Monoclinic HgBH5 from first principles

HgBH5 was built from ZnBF5 (C2/c) by replacing F by H, then replacing Zn by Hg.

HSE06: hybrid DFT (VASP), gave the structure
r2SCAN: meta-GGA DFT (VASP), relaxed for itself
SevenNet-l3i5: machine-learned potential, relaxed for itself
TASK: meta-GGA DFT (GPAW), at the HSE06 geometry

Computing times, on virtual CPUs of a shared Intel Xeon server
Method | k-points | One run
HSE06 (VASP) | 4×4×3 | not given
r2SCAN (VASP) | 6×6×5 | not given
TASK (GPAW) | 6×6×5 | 3.1 min on 2 CPUs
GLLB-SC (GPAW) | 6×6×5 | 2.4 min on 2 CPUs
B3PW91 (VASP) | 4×4×3 | not given
SevenNet-l3i5 | n/a | 1 s on 1 CPU
One run is the wall time to compute the 14-atom cell from scratch, at fixed geometry with those k-points, plus any analysis of its bands, orbitals and charges, which differs between methods. Semilocal runs correct the energies, forces and stresses of HSE06 (VASP) for a coarse k-mesh, and a single run's time leaves them out.

A machine-learned potential finds that this structure, once disturbed, distorts and gains at least 42 meV per atom. Spin-orbit coupling is left out of the properties listed below, though the crystal holds Hg. TASK is a meta-GGA for band gaps, whose exchange depends strongly on the kinetic energy density, with LDA correlation. The HSE06 k-mesh is coarse, which can put its gap about 0.05 eV off.

The crystal is monoclinic, C2/c (No. 15), with a = 7.041 Å, b = 7.325 Å, c = 6.637 Å, β = 117.3°. Its sites are B 4e (0, 0.385, 1/4); H 4e (0, 0.095, 3/4), 8f (0.027, 0.291, 0.112), 8f (0.154, 0.488, 0.351); Hg 4a (0, 0, 0). Hg has 6 H at 1.80 to 2.24 Å; B has 4 H at 1.23 to 1.24 Å.

At 0 K, SevenNet-l3i5 finds it unstable, with imaginary vibration at the zone centre (down to 119i cm⁻¹). In HSE06 it is unstable against its elements.

Property | HSE06 | r2SCAN | SevenNet-l3i5 | TASK
Band gap (eV) | 1.53 | 0.67 | n/a | 1.05
Formation energy (eV/atom) | 0.190 | 0.188 | 0.155 | n/a
Volume per atom (Å³) | 10.87 | 10.27 | 10.74 | n/a
Harmonic-mean electron mass (m_e) | 0.373 | 0.345 | n/a | n/a
Harmonic-mean hole mass (m_e) | n/a | 0.71 | n/a | n/a

In GPAW, PBEsol gives a band gap of 0.42 eV (while in VASP it gives 0.31 eV). GLLB-SC in the program GPAW disagrees on the harmonic-mean hole mass, giving 1.40 m_e.